TaPtSi (P63mc)

TaPtSi was built from HfPtSi (P63mc) by replacing Hf by Ta.

Method
Structure relaxed by r2SCAN in our DFT code. Relaxed separately: the hybrid HSE06 (our DFT code).

Computing times, on virtual CPUs of a shared AMD EPYC server
Method | k-points | One run
r2SCAN (our DFT code) | 11×11×6 | 34 s on 1 CPU
r2SCAN+rVV10 (VASP) | 11×11×6 | not given
SCAN+rVV10 (VASP) | 11×11×6 | not given
HSE06 (our DFT code) | 9×9×5 | 62 s on 4 CPUs
HSE12 (our DFT code) | 9×9×5 | 72 s on 4 CPUs
One run is the wall time to compute the 6-atom cell from scratch, at fixed geometry with those k-points, plus any analysis of its bands, orbitals and charges, which differs between methods.

The plasma energy is the unscreened one, from the bands' slopes on the Fermi surface, which was sampled on a fine grid of its own, and not on the k-mesh. It is not the plasmon's energy, which is shifted by transitions between bands. Among metals that have been measured, Drude fits to optical data mostly come within 10% of such values for simple and noble metals. They are up to about 40% lower for transition metals and their compounds, and lower still for strongly correlated ones. The mean over directions is a root mean square. Spin-orbit coupling can matter with Pt and Ta: in tests on metals with 5d elements, it lowered the plasma energy by 5% typically and 17% at most. The product ρλ of resistivity and mean free path follows from the Fermi surface alone, which was sampled on a fine grid of its own, and not on the k-mesh. It assumes one mean free path λ for all electrons, and gives neither ρ nor λ by itself. The smaller it is, the less resistivity a thin film's or wire's surfaces add. As a guide to real films it is rough: among metals that have been measured, fits to resistivity against thickness match it for some, and are larger for most, at times tenfold. The mean over directions is a harmonic one. Spin-orbit coupling can matter with Pt and Ta: in tests on W and Pt, it raised ρλ by 10 to 25%. HSE06 tends to make a metal's bands too wide and its moments too large, so a GGA is often nearer to measurement.

Structure
{"space_group": "P63mc (No. 186)", "abc_angstrom": [4.25, 4.25, 5.903], "angles": [90, 90, 120], "sites": [["Si", "2b", 0.6667, 0.3333, 0.2665], ["Ta", "2a", 0, 0, 0.488], ["Pt", "2b", 0.3333, 0.6667, 0.2]]}

Stability
At 0 K, r2SCAN finds an imaginary vibration in a supercell of 192 atoms, which may only come from too few k-points, though PBEsol in our DFT code finds no imaginary vibration in a supercell of 192 atoms.

Properties
Property | Method and value
Formation energy (eV/atom) | r2SCAN gives −0.549, HSE06 gives −0.650
Volume per atom (Å³) | r2SCAN gives 15.39, HSE06 gives 15.31
Drude plasma energy (mean over directions), in eV | r2SCAN gives 3.58
Resistivity times mean free path, ρλ (mean over directions), in 10⁻¹⁶ Ω m² | r2SCAN gives 13.8

It has no band gap in r2SCAN, and the states at the Fermi level are mainly Ta d. It has none in HSE06 or HSE12 either.

Experiment
A sample of this composition has been made, with a cell that fits Pnma (Ackerbauer, 2009).